Relaxed structures: Cd2Hg2Cl3I5

In Cd2Hg2Cl3I5, one Hg atom in 4 (next to 4 I) was replaced by Al or Au. All runs used one cell of 24 atoms, in which the atoms and the lattice relaxed.

Al substituting for Hg (next to 4 I) in Cd2Hg2Cl3I5 (Pmm2), 1 in 4, spin-polarized, relaxed in PBE+D3(BJ) (Quantum ESPRESSO):
24
Lattice="-4.5422 4.3223 0 4.5422 4.3223 0 0 -4.3223 -21.6162" pbc="T T T"
Hg 2.271 2.161 -21.596
Al -2.271 2.161 -21.108
I 2.271 -0.157 -19.548
I -2.271 0.157 -19.548
Cl -0.204 -2.161 -17.295
Cl 0.204 2.161 -17.295
Cd 0 0 -15.99
Cd 0 4.322 -15.99
Cl 2.271 -0.139 -14.888
Cl -2.271 0.139 -14.888
I -0.034 -2.161 -12.807
I 0.034 2.161 -12.807
Cd -2.271 2.161 -11.169
Cd 2.271 2.161 -11.078
I -2.271 4.293 -9.348
I 2.271 4.351 -9.348
Cl 0.07 2.161 -7.139
Cl -0.07 6.484 -7.139
Hg 0 0 -5.721
Hg 0 4.322 -5.721
I -2.271 4.27 -4.033
I 2.271 4.375 -4.033
I 0.404 2.161 -1.262
I -0.404 6.484 -1.262

Au substituting for Hg (next to 4 I) in Cd2Hg2Cl3I5 (Pmm2), 1 in 4, spin-polarized, relaxed in PBE+D3(BJ) (Quantum ESPRESSO):
24
Lattice="-4.329 4.218 0 4.329 4.218 0 0 -4.218 -22.9515" pbc="T T T"
Au -2.165 2.109 -22.705
Hg 2.165 2.109 -22.707
I 2.165 -0.061 -20.91
I -2.165 0.061 -20.91
Cl -0.021 -2.109 -18.505
Cl 0.021 2.109 -18.505
Cd 0 0 -17.136
Cd 0 4.218 -17.136
Cl -2.165 0.013 -15.855
Cl 2.165 -0.013 -15.855
I -0.002 -2.109 -13.464
I 0.002 2.109 -13.464
Cd -2.165 2.109 -11.677
Cd 2.165 2.109 -11.672
I -2.165 4.216 -9.84
I 2.165 4.22 -9.84
Cl 0.004 2.109 -7.442
Cl -0.004 6.327 -7.442
Hg 0 0 -5.969
Hg 0 4.218 -5.969
I -2.165 4.204 -4.176
I 2.165 4.232 -4.176
I 0.053 2.109 -1.508
I -0.053 6.327 -1.508
